Trigonal Cu9In2Sn from first principles

This crystal was derived from Ag9In2Sn (P-3m1; itself made from Ag3In by substitution) by replacing Ag by Cu.

The geometry is from r2SCAN (VASP, 500 eV cutoff) under symmetry constraints. Values from the machine-learned potential PET-OMat-S follow a separate relaxation.

Computing times, on virtual CPUs of a shared server
Method | k-points | One run
r2SCAN (VASP) | 6×6×4 | 3 min on 6 CPUs
SCAN (VASP) | 6×6×4 | 6.5 min on 4 CPUs
PET-OMat-S | n/a | under 1 s on 1 CPU
One run is the wall time to compute the 12-atom cell from scratch, at fixed geometry with those k-points, plus any analysis of its bands, orbitals and charges, which differs between methods.

The density of states is a broadened average over interpolated bands, and can be 20% or more from the value at the Fermi level itself.

Method | Formation energy (eV/atom) | Volume per atom (Å³) | Bulk modulus (GPa) | Density of states within 0.4 eV of E_F (states/eV per atom)
r2SCAN | 0.035 | 13.93 | n/a | 0.26
PET-OMat-S | 0.034 | 14.36 | 108 | n/a

It has no band gap in r2SCAN, and the states at the Fermi level are mainly Cu d and Cu p.

At 0 K, PET-OMat-S finds no imaginary vibration in a supercell of 48 atoms. In r2SCAN it is unstable against its elements.

Trigonal, P-3m1 (No. 164), with a = 5.411 Å, c = 6.592 Å
Cu 3f (0, 1/2, 1/2), 6i (0.3332, 0.1666, 0.168)
In 2d (1/3, 2/3, 0.164)
Sn 1b (0, 0, 1/2)